Relaxed structures: Zn2SiO4

In Zn2SiO4, one Si atom in 4 was replaced by Co, Ni or Au. All runs used one cell of 28 atoms, in which the atoms and the lattice relaxed.

Co substituting for Si in Zn2SiO4 (Imma), 1 in 4, spin-polarized, relaxed in r2SCAN:
28
Lattice="5.7686 0 0 -2.8843 5.8209 4.2041 2.8843 -5.801 4.1766" pbc="T T T"
O 5.769 -0.013 2.045
O 2.884 0.158 2.046
Zn 1.456 -1.474 2.079
Zn 4.313 -1.474 2.079
O 0 3.039 2.287
O 2.884 -2.9 2.397
Co 0 1.384 3.176
Zn 2.884 2.929 3.959
O -1.357 4.374 4.118
O 1.357 4.374 4.118
O 1.357 -1.398 4.249
O 4.411 -1.398 4.249
Zn 2.884 -0.015 4.227
O 1.455 1.441 4.208
O 4.313 1.441 4.208
O 4.402 -4.374 4.259
O 7.135 -4.374 4.259
Zn 2.884 -2.89 4.445
Si 5.769 -4.389 5.168
Si 5.769 -1.389 5.167
O 5.769 -2.89 5.977
O 2.884 2.928 6.023
O 5.769 -0.137 6.228
Zn 1.452 1.485 6.317
Zn 4.317 1.485 6.317
O 2.884 -0.067 6.375
Si 2.884 -1.369 7.372
Zn 5.769 -0.002 8.346

Co substituting for Si in Zn2SiO4 (Imma), 1 in 4, spin-polarized, relaxed in PBEsol:
28
Lattice="5.7692 0 0 -2.8846 5.8221 4.2012 2.8846 -5.8017 4.1732" pbc="T T T"
O 5.769 -0.02 2.038
Zn 1.456 -1.472 2.078
Zn 4.313 -1.472 2.078
O 2.885 0.149 2.05
O 0 3.035 2.278
O 2.885 -2.898 2.402
Co 0 1.38 3.171
Zn 2.885 2.925 3.954
O -1.364 4.371 4.12
O 1.364 4.371 4.12
O 4.397 -4.374 4.248
O 7.141 -4.374 4.248
O 1.364 -1.396 4.24
O 4.405 -1.396 4.24
Zn 2.885 -0.011 4.224
O 1.458 1.443 4.211
O 4.311 1.443 4.211
Zn 2.885 -2.89 4.446
Si 5.769 -4.393 5.164
Si 5.769 -1.383 5.162
O 5.769 -2.889 5.98
O 2.885 2.929 6.015
O 5.769 -0.126 6.231
Zn 1.45 1.487 6.309
Zn 4.319 1.487 6.309
O 2.885 -0.059 6.366
Si 2.885 -1.37 7.365
Zn 5.769 -0.002 8.342

Ni substituting for Si in Zn2SiO4 (Imma), 1 in 4, spin-polarized, relaxed in r2SCAN:
28
Lattice="5.7512 0 0 -2.8756 5.8092 4.2262 2.8756 -5.7821 4.1888" pbc="T T T"
O 5.751 -0.062 2.034
O 2.876 0.159 2.033
Zn 1.45 -1.454 2.088
Zn 4.301 -1.454 2.088
O 0 3.02 2.296
O 2.876 -2.867 2.402
Ni 0 1.357 3.209
Si 0 4.395 3.209
Zn 2.876 2.927 3.969
O -1.358 4.347 4.137
O 1.358 4.347 4.137
O 1.489 1.455 4.23
O 4.262 1.455 4.23
Zn 2.876 5.795 4.218
O 4.387 -4.351 4.257
O 7.115 -4.351 4.257
O 1.36 -1.369 4.271
O 4.391 -1.369 4.271
Zn 2.876 -0.007 4.253
Zn 2.876 -2.886 4.483
Si 5.751 -4.363 5.17
Si 5.751 -1.367 5.187
O 5.751 -2.867 5.976
O 2.876 2.92 6.087
O 5.751 -0.117 6.255
Zn 1.445 1.476 6.334
Zn 4.306 1.476 6.334
O 2.876 -0.071 6.416

Ni substituting for Si in Zn2SiO4 (Imma), 1 in 4, spin-polarized, relaxed in PBEsol:
28
Lattice="5.7507 0 0 -2.8753 5.8144 4.2176 2.8753 -5.788 4.1811" pbc="T T T"
O 5.751 -0.052 2.036
O 2.875 0.146 2.04
Zn 1.451 -1.461 2.087
Zn 4.299 -1.461 2.087
O 0 3.02 2.288
O 2.875 -2.878 2.406
Ni 0 1.353 3.195
Si 0 4.405 3.204
Zn 2.875 2.928 3.961
O -1.364 4.356 4.137
O 1.364 4.356 4.137
O 4.381 -4.36 4.246
O 7.12 -4.36 4.246
Zn 2.875 -0.002 4.24
O 1.481 1.464 4.224
O 4.269 1.464 4.224
O 1.367 -1.379 4.254
O 4.384 -1.379 4.254
Zn 2.875 -2.886 4.473
Si 5.751 -4.374 5.164
Si 5.751 -1.368 5.173
O 5.751 -2.873 5.975
O 2.875 2.928 6.068
O 5.751 -0.113 6.246
Zn 1.444 1.48 6.319
Zn 4.307 1.48 6.319
O 2.875 -0.064 6.393
Zn 5.751 0.011 8.384

Au substituting for Si in Zn2SiO4 (Imma), 1 in 4, spin-polarized, relaxed in r2SCAN:
28
Lattice="5.7447 0 0 -2.8724 6.0263 4.2499 2.8724 -5.9459 4.1405" pbc="T T T"
Si 2.866 1.5 1.083
Zn 1.467 -1.649 2.084
Zn 4.266 -1.649 2.084
O 5.739 -0.394 2.072
O 2.866 0.202 2.074
O 2.866 -3.038 2.398
Au -0.006 1.452 2.668
Si -0.006 4.696 3.329
Zn 2.866 3.06 3.975
Zn 2.866 0.082 4.129
O 1.488 1.581 4.181
O 4.245 1.581 4.181
O -1.368 4.572 4.232
O 1.356 4.572 4.232
Zn 2.866 5.978 4.239
O 1.372 -1.387 4.273
O 4.361 -1.387 4.273
O 4.317 -4.442 4.385
O 7.16 -4.442 4.385
Zn 2.866 -2.86 4.435
Si 5.739 -1.387 5.163
O 5.739 -2.9 5.968
O 2.866 2.907 6.065
O 5.739 -0.12 6.232
Zn 1.405 1.501 6.239
Zn 4.327 1.501 6.239
O 2.866 -2.53 6.462
O 2.866 0.08 6.515

Au substituting for Si in Zn2SiO4 (Imma), 1 in 4, spin-polarized, relaxed in PBEsol:
28
Lattice="5.7249 0 0 -2.8624 6.0131 4.2956 2.8624 -5.9191 4.1655" pbc="T T T"
Si 2.856 1.481 1.154
Zn 1.462 -1.64 2.102
Zn 4.25 -1.64 2.102
O 5.719 -0.386 2.103
O 2.856 0.13 2.096
O 2.856 -3.057 2.42
Au -0.006 1.473 2.648
Si -0.006 4.703 3.377
Zn 2.856 3.066 4.017
Zn 2.856 0.083 4.138
O 1.494 1.571 4.157
O 4.219 1.571 4.157
O 1.377 -1.379 4.308
O 4.336 -1.379 4.308
O -1.374 4.566 4.285
O 1.362 4.566 4.285
Zn 2.856 5.98 4.287
O 4.275 -4.42 4.509
O 7.163 -4.42 4.509
Zn 2.856 -2.843 4.467
Si 5.719 -1.378 5.206
O 5.719 -2.875 6.042
O 2.856 2.914 6.121
Zn 1.392 1.504 6.202
Zn 4.32 1.504 6.202
O 5.719 -0.095 6.274
O 2.856 -2.483 6.508
O 2.856 0.137 6.609
